Relaxed structures: CuZnO2

In CuZnO2, every Cu atom was replaced by Ca, Cd or Sn. Each began in the structure of CuZnO2, and the atoms and the lattice relaxed within its symmetry.

CuZnO2 (P-6m2), spin-polarized, unstable to distortion according to a learned potential, relaxed in PBE (VASP):
{"group": "P-6m2", "cell": {"a": 3.511, "c": 4.308}, "sites": [["Cu", "1f", "2/3", "1/3", 0.5], ["O", "1d", "1/3", "2/3", 0.5], ["O", "1e", "2/3", "1/3", 0], ["Zn", "1c", "1/3", "2/3", 0]]}

CdZnO2 (P-6m2), unstable to distortion according to a learned potential, relaxed in PBE (VASP):
{"group": "P-6m2", "cell": {"a": 3.736, "c": 4.702}, "sites": [["Cd", "1f", "2/3", "1/3", 0.5], ["O", "1d", "1/3", "2/3", 0.5], ["O", "1e", "2/3", "1/3", 0], ["Zn", "1c", "1/3", "2/3", 0]]}

SnZnO2 (P-6m2), held on the lattice of CuZnO2, relaxed in PBE (VASP):
{"group": "P-6m2", "cell": {"a": 3.511, "c": 4.308}, "sites": [["O", "1d", "1/3", "2/3", 0.5], ["O", "1e", "2/3", "1/3", 0], ["Sn", "1f", "2/3", "1/3", 0.5], ["Zn", "1c", "1/3", "2/3", 0]]}
